Relaxed structures: PdNiSeTe

Films of PdNiSeTe with (11-20) faces were cut to different thicknesses. Each has the bulk's composition, and bare surfaces. The in-plane lattice was held at the bulk's, and all atoms relaxed.

The (11-20) surface of PdNiSeTe (P3m1), 4.0 Å film, relaxed in PBE (Quantum ESPRESSO):
8
Lattice="5.5383 0 0 0 6.8785 0 0 0 14.9821" pbc="T T F"
Te 3.996 1.72 6.105
Se 1.557 5.158 6.452
Pd 0.014 0 7.49
Ni 2.74 0 7.49
Pd 0.014 3.439 7.492
Ni 2.74 3.439 7.492
Se 1.557 1.719 8.531
Te 3.996 5.16 8.877

The (11-20) surface of PdNiSeTe (P3m1), 5.9 Å film, relaxed in PBE (Quantum ESPRESSO):
12
Lattice="5.5383 0 0 0 6.8785 0 0 0 16.9642" pbc="T T F"
Te 3.929 1.273 6.433
Se 1.611 5.504 6.569
Pd 0.071 3.39 6.702
Ni 2.734 3.47 6.856
Pd 5.436 0.239 8.482
Se 1.543 2.175 8.482
Te 4.174 4.755 8.482
Ni 2.619 6.826 8.482
Ni 2.734 3.47 10.108
Pd 0.071 3.39 10.262
Se 1.611 5.504 10.395
Te 3.929 1.273 10.532

The (11-20) surface of PdNiSeTe (P3m1), 7.9 Å film, relaxed in PBE (Quantum ESPRESSO):
16
Lattice="5.5383 0 0 0 6.8785 0 0 0 18.9464" pbc="T T F"
Te 3.86 1.324 6.329
Se 1.554 5.443 6.57
Pd 0.036 3.358 6.859
Ni 2.719 3.465 7.014
Pd 0.007 0.131 8.145
Ni 2.696 0.003 8.358
Se 1.599 2.206 8.64
Te 4.145 4.704 8.684
Te 4.145 1.265 10.262
Se 1.599 5.645 10.306
Ni 2.696 3.443 10.588
Pd 0.007 3.57 10.802
Ni 2.719 0.026 11.933
Pd 0.036 6.798 12.087
Se 1.554 2.004 12.376
Te 3.86 4.763 12.617
